Relaxed structures: VRu

In VRu, one V atom in 16 was replaced by Cr or Hf. All runs used one cell of 32 atoms, in which the atoms and the lattice relaxed.

Cr substituting for V in VRu (Pm-3m), 1 in 16, spin-polarized, relaxed in r2SCAN:
{"group": "Fm-3m", "cell": {"a": 11.986}, "sites": [["Cr", "4a", 0, 0, 0], ["Ru", "32f", 0.1228, 0.1228, 0.3772], ["Ru", "32f", 0.128, 0.128, 0.128], ["V", "4b", 0, 0, 0.5], ["V", "8c", 0.25, 0.25, 0.25], ["V", "24d", 0, 0.25, 0.25], ["V", "24e", 0, 0, 0.244]]}

Cr substituting for V in VRu (Pm-3m), 1 in 16, spin-polarized, relaxed in PBEsol:
{"group": "Fm-3m", "cell": {"a": 11.885}, "sites": [["Cr", "4a", 0, 0, 0], ["Ru", "32f", 0.1219, 0.1219, 0.3781], ["Ru", "32f", 0.1279, 0.1279, 0.1279], ["V", "4b", 0, 0, 0.5], ["V", "8c", 0.25, 0.25, 0.25], ["V", "24d", 0, 0.25, 0.25], ["V", "24e", 0, 0, 0.2419]]}

Hf substituting for V in VRu (Pm-3m), 1 in 16, relaxed in r2SCAN:
{"group": "Fm-3m", "cell": {"a": 12.014}, "sites": [["Hf", "4a", 0, 0, 0], ["Ru", "32f", 0.1235, 0.1235, 0.3765], ["Ru", "32f", 0.1292, 0.1292, 0.1292], ["V", "4b", 0, 0, 0.5], ["V", "8c", 0.25, 0.25, 0.25], ["V", "24d", 0, 0.25, 0.25], ["V", "24e", 0, 0, 0.2516]]}

Hf substituting for V in VRu (Pm-3m), 1 in 16, relaxed in PBEsol:
{"group": "Fm-3m", "cell": {"a": 11.951}, "sites": [["Hf", "4a", 0, 0, 0], ["Ru", "32f", 0.1238, 0.1238, 0.3762], ["Ru", "32f", 0.1292, 0.1292, 0.1292], ["V", "4b", 0, 0, 0.5], ["V", "8c", 0.25, 0.25, 0.25], ["V", "24d", 0, 0.25, 0.25], ["V", "24e", 0, 0, 0.2516]]}
